Relaxed structures: CaFeSbO5

In CaFeSbO5, one Fe atom in 4 was replaced by Mn, Ni or Cd. All runs used one cell of 32 atoms, in which the atoms and the lattice relaxed.

CaFeSbO5 (C2/c), spin-polarized, relaxed in HSE06:
{"group": "C2/c", "cell": {"a": 6.81, "b": 9.177, "c": 7.379, "beta": 114.51}, "sites": [["Ca", "4e", 0, 0.3291, 0.75], ["Fe", "4e", 0, 0.3166, 0.25], ["O", "4e", 0, 0.075, 0.75], ["O", "8f", 0.1011, 0.1998, 0.0998], ["O", "8f", 0.1949, 0.451, 0.4163], ["Sb", "4a", 0, 0, 0]]}

CaFeSbO5 (C2/c), spin-polarized, relaxed in r2SCAN+rVV10:
{"group": "C2/c", "cell": {"a": 6.657, "b": 9.195, "c": 7.285, "beta": 113.04}, "sites": [["Ca", "4e", 0, 0.334, 0.75], ["Fe", "4e", 0, 0.3167, 0.25], ["O", "4e", 0, 0.0804, 0.75], ["O", "8f", 0.1089, 0.1975, 0.1042], ["O", "8f", 0.1909, 0.4479, 0.4277], ["Sb", "4a", 0, 0, 0]]}

Mn substituting for Fe in CaFeSbO5 (C2/c), 1 in 4, spin-polarized, relaxed in HSE06:
32
Lattice="-6.661 0 -0.0466 0.3721 -4.6143 6.7664 0.3721 4.6143 6.7664" pbc="T T T"
O -4.809 -0.392 0.548
O -0.746 -0.698 1.683
O -1.833 1.842 2.741
O -3.261 -0.462 2.84
Sb -1.436 -0.005 3.384
O -6.204 0.392 3.812
O -1.082 -1.821 4.089
Ca -5.549 -1.595 5.034
Mn -5.549 1.634 5.034
Fe -2.219 -2.941 5.057
O -2.219 0.716 5.057
Ca -2.219 3.055 5.057
O -3.356 -1.821 6.026
O -1.42 -4.191 6.184
O 0.118 2.774 6.16
O -4.894 0.392 6.256
Sb -6.26 -4.595 6.737
Sb -3.001 -0.005 6.731
O -1.177 -0.462 7.274
O -5.917 -2.765 7.414
O -2.605 1.842 7.374
Ca -0.319 1.568 8.335
Fe -0.392 -1.661 8.447
O -3.692 -0.698 8.431
Fe -3.673 2.953 8.434
Ca -3.746 -3.046 8.546
O -4.809 1.85 9.421
O 0.371 -0.392 9.567
Sb -4.467 0.019 10.098
O -4.184 -1.84 10.721
O -2.645 0.423 10.697
O -5.177 0.698 11.8

Mn substituting for Fe in CaFeSbO5 (C2/c), 1 in 4, spin-polarized, relaxed in PBEsol:
32
Lattice="-6.5598 0 -0.0836 0.4037 -4.6231 6.784 0.4037 4.6231 6.784" pbc="T T T"
O -0.729 -0.761 1.685
O -1.83 1.838 2.714
O -3.247 -0.486 2.893
Sb -1.389 -0.006 3.387
O -6.007 0.416 3.729
O -1.009 -1.806 4.147
Ca -5.437 -1.56 5.015
Mn -5.437 1.634 5.015
Fe -2.157 -2.947 5.057
O -2.157 0.781 5.057
Ca -2.157 3.1 5.057
O -3.305 -1.806 5.967
O 0.129 2.782 6.139
O -1.414 -4.191 6.225
O -4.867 0.416 6.301
Sb -6.124 -4.596 6.722
Sb -2.925 -0.006 6.727
O -1.067 -0.486 7.22
O -4.273 4.217 7.278
O -5.759 -2.77 7.437
O -2.484 1.838 7.4
Ca -0.214 1.519 8.256
O -3.585 -0.761 8.429
Fe -3.548 2.961 8.437
Fe -0.362 -1.662 8.461
Ca -3.697 -3.104 8.641
O -4.711 1.854 9.377
O 0.362 -0.406 9.619
Sb -4.347 0.027 10.092
O -2.497 0.433 10.672
O -4.04 -1.841 10.758
O -5.033 0.758 11.799

Mn substituting for Fe in CaFeSbO5 (C2/c), 1 in 4, spin-polarized, relaxed in r2SCAN:
32
Lattice="-6.59 0 -0.0817 0.4037 -4.6276 6.7756 0.4037 4.6276 6.7756" pbc="T T T"
O -0.73 -0.728 1.681
O -1.824 1.835 2.717
O -3.242 -0.481 2.871
Sb -1.4 -0.005 3.38
O -6.074 0.411 3.739
O -1.028 -1.813 4.109
Ca -5.463 -1.575 5.01
Mn -5.463 1.64 5.01
Fe -2.168 -2.948 5.051
O -2.168 0.747 5.051
Ca -2.168 3.088 5.051
O -3.309 -1.813 5.993
O 0.125 2.793 6.145
O -1.403 -4.189 6.217
O -4.853 0.411 6.281
Sb -6.156 -4.605 6.712
Sb -2.937 -0.005 6.722
O -1.095 -0.481 7.231
O -4.318 4.216 7.264
O -5.795 -2.78 7.409
O -2.512 1.835 7.385
Ca -0.25 1.544 8.305
O -3.607 -0.728 8.421
Fe -3.58 2.962 8.426
Fe -0.353 -1.666 8.452
Ca -3.683 -3.084 8.572
O -4.729 1.848 9.387
O 0.385 -0.411 9.613
Sb -4.367 0.022 10.084
O -4.058 -1.834 10.733
O -2.53 0.438 10.661
O -5.06 0.729 11.786

Mn substituting for Fe in CaFeSbO5 (C2/c), 1 in 4, spin-polarized, relaxed in r2SCAN+rVV10:
32
Lattice="-6.5216 0 -0.1068 0.4256 -4.6221 6.759 0.4256 4.6221 6.759" pbc="T T T"
O -0.716 -0.744 1.674
O -1.812 1.822 2.69
O -3.218 -0.495 2.883
Sb -1.372 -0.006 3.366
O -5.974 0.425 3.677
O -0.989 -1.802 4.103
Fe -2.126 -2.945 5.029
Ca -5.387 -1.556 4.976
O -2.126 0.762 5.029
Mn -5.387 1.641 4.976
Ca -2.126 3.101 5.029
O -3.264 -1.802 5.955
O 0.131 2.799 6.115
O -1.385 -4.173 6.223
O -4.8 0.425 6.274
Sb -6.065 -4.598 6.67
Sb -2.881 -0.006 6.693
O -1.035 -0.495 7.176
O -4.223 4.198 7.2
O -5.692 -2.784 7.377
O -2.441 1.822 7.368
Ca -0.207 1.524 8.268
Fe -0.321 -1.664 8.426
O -3.537 -0.744 8.384
Fe -3.506 2.958 8.391
Ca -3.62 -3.098 8.549
O -4.657 1.838 9.333
O 0.396 -0.424 9.618
Sb -4.283 0.024 10.04
O -2.443 0.45 10.594
O -3.958 -1.823 10.703
O -4.962 0.746 11.735

Ni substituting for Fe in CaFeSbO5 (C2/c), 1 in 4, spin-polarized, relaxed in HSE06:
32
Lattice="-6.7917 0 -0.0075 0.3406 -4.5776 6.7013 0.3406 4.5776 6.7013" pbc="T T T"
O -0.749 -0.692 1.681
O -1.922 1.828 2.68
O -3.338 -0.461 2.802
Sb -1.518 0.004 3.355
O -6.473 0.477 3.893
O -1.129 -1.817 4.04
O -4.554 2.73 4.018
Fe -2.291 -2.901 5.023
Ca -5.687 -1.55 5.019
O -2.291 0.698 5.023
Ni -5.687 1.686 5.019
Ca -2.291 3.015 5.023
O -3.453 -1.817 6.006
O -0.029 2.73 6.028
O -1.473 -4.14 6.138
O -4.902 0.477 6.146
Sb -3.065 0.004 6.691
Sb -6.44 4.574 6.692
O -1.245 -0.461 7.244
O -4.619 4.133 7.258
O -6.068 -2.75 7.368
O -2.661 1.828 7.366
Ca -0.393 1.554 8.322
Ca -3.849 -3.024 8.425
Fe -0.433 -1.682 8.373
O -3.834 -0.692 8.366
Fe -3.809 2.896 8.374
O -4.966 1.828 9.372
O 0.376 -0.444 9.49
Sb -4.594 -0.004 10.048
O -2.77 0.438 10.61
O -5.347 0.692 11.721

Ni substituting for Fe in CaFeSbO5 (C2/c), 1 in 4, spin-polarized, relaxed in PBEsol:
32
Lattice="-6.6781 0 -0.0551 0.3817 -4.5897 6.7243 0.3817 4.5897 6.7243" pbc="T T T"
Sb -6.667 -0.001 -0.055
O -0.733 -0.761 1.68
O -3.324 -0.485 2.858
Sb -1.467 0 3.357
O -6.258 0.504 3.766
O -4.415 2.743 4.018
O -1.043 -1.8 4.102
Fe -2.218 -2.91 5.023
Ca -5.557 -1.519 4.995
O -2.218 0.766 5.023
Ni -5.557 1.675 4.995
Ca -2.218 3.068 5.023
O -3.393 -1.8 5.943
O -0.021 2.743 6.027
O -1.46 -4.14 6.189
O -4.856 0.504 6.224
Sb -2.969 0 6.688
O -1.112 -0.485 7.187
O -4.435 4.137 7.219
O -5.892 -2.76 7.383
O -2.526 1.824 7.395
Ca -0.268 1.508 8.243
Fe -0.385 -1.684 8.395
O -3.703 -0.761 8.365
Fe -3.669 2.906 8.375
Ca -3.786 -3.081 8.526
O -4.84 1.829 9.332
O -1.528 -2.766 9.374
O 0.38 -0.453 9.55
Sb -4.447 -0.001 10.045
O -2.594 0.45 10.58
O -5.175 0.753 11.719

Ni substituting for Fe in CaFeSbO5 (C2/c), 1 in 4, spin-polarized, relaxed in r2SCAN:
32
Lattice="-6.7133 0 -0.0482 0.3768 -4.5913 6.7145 0.3768 4.5913 6.7145" pbc="T T T"
O -0.731 -0.724 1.679
O -1.91 1.821 2.657
O -3.319 -0.481 2.835
Sb -1.481 0.003 3.352
O -6.331 0.499 3.801
O -4.453 2.749 4.01
O -1.068 -1.807 4.064
Fe -2.235 -2.909 5.018
Ca -5.592 -1.532 4.994
O -2.235 0.731 5.018
Ni -5.592 1.686 4.994
Ca -2.235 3.051 5.018
O -3.402 -1.807 5.971
O -0.017 2.749 6.025
O -1.452 -4.138 6.178
O -4.852 0.499 6.187
Sb -2.989 0.003 6.684
Sb -6.325 4.588 6.665
O -1.15 -0.481 7.201
O -4.487 4.132 7.206
O -5.934 -2.768 7.361
O -2.56 1.821 7.379
Ca -0.318 1.53 8.299
Fe -0.383 -1.687 8.384
O -3.739 -0.724 8.356
Fe -3.71 2.904 8.366
Ca -3.775 -3.061 8.451
O -4.872 1.823 9.341
O 0.394 -0.46 9.544
Sb -4.482 -0.003 10.037
O -2.641 0.453 10.572
O -5.215 0.724 11.708

Ni substituting for Fe in CaFeSbO5 (C2/c), 1 in 4, spin-polarized, relaxed in r2SCAN+rVV10:
32
Lattice="-6.6366 0 -0.0792 0.4035 -4.5862 6.701 0.4035 4.5862 6.701" pbc="T T T"
O -0.715 -0.743 1.672
O -1.894 1.807 2.63
O -3.294 -0.495 2.85
Sb -1.449 0.002 3.337
O -6.215 0.517 3.724
O -4.37 2.755 3.992
O -1.021 -1.792 4.065
Fe -2.186 -2.907 4.996
Ca -5.504 -1.512 4.957
O -2.186 0.749 4.996
Ni -5.504 1.679 4.957
Ca -2.186 3.066 4.996
O -3.351 -1.792 5.927
O -0.003 2.755 6.001
O -1.429 -4.123 6.187
O -4.794 0.517 6.189
Sb -6.221 4.584 6.62
Sb -2.923 0.002 6.655
O -1.078 -0.495 7.142
O -4.378 4.116 7.14
O -5.819 -2.774 7.329
O -2.478 1.807 7.362
O -3.657 -0.743 8.32
Ca -0.259 1.509 8.256
Fe -3.624 2.901 8.33
Ca -3.709 -3.077 8.438
Fe -0.345 -1.685 8.364
O -4.786 1.812 9.285
O 0.409 -0.471 9.554
Sb -4.384 -0.002 9.994
O -2.539 0.463 10.506
O -5.101 0.742 11.658

Cd substituting for Fe in CaFeSbO5 (C2/c), 1 in 4, spin-polarized, relaxed in HSE06:
32
Lattice="-6.7947 0 -0.027 0.3607 -4.6514 6.7912 0.3607 4.6514 6.7912" pbc="T T T"
Sb -0.035 0.008 0.015
O -5.034 -0.43 0.615
O -0.902 -0.655 1.657
O -3.393 -0.352 2.806
Sb -1.56 0.025 3.373
O -6.534 0.137 3.889
O -1.407 -1.938 3.973
Fe -2.277 -3.002 5.083
Ca -5.675 -1.632 5.07
O -2.277 0.699 5.083
Cd -5.675 1.671 5.07
Ca -2.277 3.039 5.083
O -1.575 -4.17 6.208
O -3.148 -1.938 6.194
O -0.174 2.887 6.212
O -4.816 0.137 6.251
Sb -2.995 0.025 6.794
O -6.111 -2.782 7.381
O -1.162 -0.352 7.361
O -2.728 1.895 7.432
Ca -0.423 1.652 8.43
Ca -3.771 -3 8.527
Fe -0.392 -1.648 8.461
O -3.653 -0.655 8.51
Fe -3.802 3.003 8.496
O -1.466 -2.756 9.526
O -4.878 1.869 9.549
O 0.479 -0.43 9.552
Sb -4.52 0.008 10.152
O -4.02 -1.764 10.746
O -2.619 0.482 10.75
O -5.314 0.662 11.861

Cd substituting for Fe in CaFeSbO5 (C2/c), 1 in 4, spin-polarized, relaxed in PBEsol:
32
Lattice="-6.6425 0 -0.0697 0.3948 -4.6649 6.8159 0.3948 4.6649 6.8159" pbc="T T T"
Sb -0.036 0.01 0.017
O -0.899 -0.723 1.651
O -3.366 -0.39 2.88
Sb -1.493 0.028 3.376
O -6.268 0.17 3.761
O -1.276 -1.917 4.036
Fe -2.195 -3.002 5.086
Ca -5.516 -1.601 5.051
O -2.195 0.774 5.086
Cd -5.516 1.669 5.051
Ca -2.195 3.103 5.086
O -3.114 -1.917 6.135
O -0.16 2.9 6.212
O -1.571 -4.167 6.279
O -4.765 0.17 6.341
Sb -2.896 0.028 6.796
O -1.023 -0.39 7.291
O -5.88 -2.797 7.405
O -4.456 4.215 7.357
O -2.575 1.883 7.488
Ca -0.33 1.61 8.43
Fe -0.343 -1.654 8.476
O -3.49 -0.723 8.521
Fe -3.652 3.01 8.512
Ca -3.665 -3.055 8.557
O -1.42 -2.782 9.499
O -4.757 1.868 9.512
O 0.461 -0.45 9.63
Sb -4.353 0.01 10.155
O -2.424 0.498 10.708
O -3.834 -1.765 10.775
O -5.121 0.724 11.867

Cd substituting for Fe in CaFeSbO5 (C2/c), 1 in 4, spin-polarized, relaxed in r2SCAN:
32
Lattice="-6.6625 0 -0.0755 0.402 -4.6718 6.8088 0.402 4.6718 6.8088" pbc="T T T"
Sb -0.034 0.01 0.014
O -0.896 -0.699 1.647
O -3.356 -0.396 2.868
Sb -1.499 0.024 3.368
O -6.305 0.174 3.754
O -1.273 -1.913 4.023
Ca -5.528 -1.605 5.041
Cd -5.528 1.667 5.041
Fe -2.197 -2.999 5.078
O -2.197 0.742 5.078
Ca -2.197 3.092 5.078
O -3.121 -1.913 6.134
O -0.146 2.92 6.199
O -1.549 -4.158 6.267
O -4.751 0.174 6.327
Sb -2.895 0.024 6.789
O -1.038 -0.396 7.289
O -4.481 4.214 7.342
O -5.897 -2.813 7.389
O -2.582 1.877 7.464
Ca -0.328 1.619 8.431
Ca -3.664 -3.053 8.534
Fe -0.332 -1.662 8.471
O -3.498 -0.699 8.51
Fe -3.659 3.01 8.494
O -1.41 -2.794 9.502
O -4.758 1.858 9.501
O 0.489 -0.458 9.624
Sb -4.359 0.01 10.142
O -2.443 0.514 10.698
O -3.846 -1.752 10.766
O -5.126 0.707 11.849

Cd substituting for Fe in CaFeSbO5 (C2/c), 1 in 4, spin-polarized, relaxed in r2SCAN+rVV10:
32
Lattice="-6.5603 0 -0.1155 0.4367 -4.6678 6.7952 0.4367 4.6678 6.7952" pbc="T T T"
O -0.893 -0.724 1.632
O -3.318 -0.424 2.9
Sb -1.454 0.025 3.349
O -6.142 0.199 3.636
O -1.187 -1.891 4.037
Ca -5.413 -1.579 4.995
Cd -5.413 1.645 4.995
Fe -2.133 -2.986 5.053
O -2.133 0.765 5.053
Ca -2.133 3.12 5.053
O -3.078 -1.891 6.069
O -0.111 2.931 6.167
O -1.515 -4.136 6.271
O -4.683 0.199 6.354
Sb 0.403 -4.656 6.809
Sb -2.812 0.025 6.757
O -0.947 -0.424 7.206
O -4.339 4.195 7.271
O -5.742 -2.823 7.352
O -2.469 1.858 7.45
Fe -0.287 -1.66 8.444
Ca -0.245 1.59 8.38
Ca -3.584 -3.078 8.521
O -3.372 -0.724 8.474
Fe -3.542 3.007 8.457
O -4.647 1.845 9.434
O -1.36 -2.81 9.451
O 0.511 -0.473 9.63
Sb -4.232 0.012 10.093
O -2.314 0.532 10.63
O -3.718 -1.737 10.734
O -4.976 0.734 11.791
